Relaxed structures: CuZnO2

The amount of Y in CuZnO2 was varied, by putting it in place of one Cu atom in cells of 36 and 16 atoms. In each cell the atoms and the lattice relaxed.

Y substituting for Cu in CuZnO2 (P3m1), 11.1% Y, relaxed in PBE (VASP):
{"group": "R3m", "cell": {"a": 9.842, "c": 16.137}, "sites": [["Cu", "3a", 0, 0, 0.4447], ["Cu", "3a", 0, 0, 0.7522], ["Cu", "18c", 0.004, 0.3275, 0.4422], ["O", "3a", 0, 0, 0.237], ["O", "3a", 0, 0, 0.573], ["O", "3a", 0, 0, 0.9489], ["O", "9b", 0.2073, 0.4147, 0.7395], ["O", "9b", 0.2181, 0.1091, 0.4044], ["O", "9b", 0.2213, 0.1106, 0.739], ["O", "18c", 0.0011, 0.3355, 0.9054], ["Y", "3a", 0, 0, 0.0979], ["Zn", "9b", 0.217, 0.4341, 0.6095], ["Zn", "9b", 0.2213, 0.4427, 0.9448], ["Zn", "9b", 0.2216, 0.4432, 0.277]]}

Y substituting for Cu in CuZnO2 (P3m1), 25% Y, relaxed in PBE (VASP):
16
Lattice="-3.2939 0.0102 -5.4753 3.2939 0.0102 -5.4753 3.2939 -5.7199 0.0106" pbc="T T T"
O -0.023 -1.91 -8.877
O 1.647 -4.769 -8.776
Zn 1.647 -2.819 -8.282
Zn -0.006 -0.045 -8.187
O 1.647 -2.726 -6.258
O 0.078 -0.029 -6.184
Cu 4.941 -4.701 -5.458
Cu -0.025 -1.92 -5.499
Cu 3.319 -1.92 -5.499
Y 1.647 -4.709 -5.445
O 0.023 -1.921 -3.402
O 1.647 -4.751 -3.271
Zn 1.647 -2.81 -2.651
Zn 0.006 -0.056 -2.712
O -0.078 -0.039 -0.709
O 1.647 -2.858 -0.616
